Crystal record: V7Ag (I4/mmm)

This crystal was built from V7Rh (I4/mmm) by replacing Rh by Ag.

Method
VASP relaxed the cell in r2SCAN, with PBE PAW potentials (V_sv, Ag), a 500 eV cutoff, Gaussian smearing of 0.1 eV. That geometry also served for the hybrid HSE06 (VASP). A copy was also relaxed with PBEsol (VASP) and the machine-learned potential MACE-MPA-0.

Computing times, on virtual CPUs of a shared Intel Xeon server
Method | k-points | One run
r2SCAN (VASP) | 9×9×9 | not given
r2SCAN (GPAW) | 9×9×9 | 18 min on 8 CPUs
PBEsol (VASP) | 9×9×9 | not given
r2SCAN+rVV10 (VASP) | 9×9×9 | not given
OFR2 (VASP) | 9×9×9 | not given
HSE06 (VASP) | 8×8×8 | not given
MACE-MPA-0 | n/a | under 1 s on 1 CPU
One run is the wall time to compute the 8-atom cell from scratch, at fixed geometry with those k-points, plus any analysis of its bands, orbitals and charges, which differs between methods. HSE06 (VASP) takes its exact exchange from every second k-point along each axis.

HSE06 tends to make a metal's bands too wide and its moments too large, so a GGA is often nearer to measurement. The density of states is a broadened average over interpolated bands, and can be 20% or more from the value at the Fermi level itself. A review of the runs doubts the density of states, as the average over energy may be far from the value at the Fermi level itself, and can even change the other way.

Structure
The crystal is tetragonal (I4/mmm). Its primitive cell in extended XYZ format, in Å:
8
Lattice="0 -4.2447 0 -4.2447 0 0 2.1223 -2.1223 -6.0945" pbc="T T T"
V 0 0 0
V -2.122 -2.122 -3.119
V 0 -4.245 -2.976
V -2.122 -4.245 -4.475
V 0 -2.122 -1.62
V 0 -2.122 -4.475
V -2.122 -4.245 -1.62
Ag -2.122 -2.122 0

Properties
Property | r2SCAN | HSE06 | PBEsol | MACE-MPA-0
Formation energy (eV/atom) | 0.131 | n/a | 0.113 | 0.145
Volume per atom (Å³) | 13.73 | n/a | 13.39 | 13.93
Bulk modulus (GPa) | n/a | n/a | n/a | 142
Density of states at E_F (states/eV per atom) | 1.01 | 0.71 | 1.06 | n/a

It has no band gap in r2SCAN, and the states at the Fermi level are mainly V d. It has none in HSE06 either.

Stability
At 0 K, MACE-MPA-0 finds no imaginary vibration in a supercell of 64 atoms. In r2SCAN it is unstable against its elements.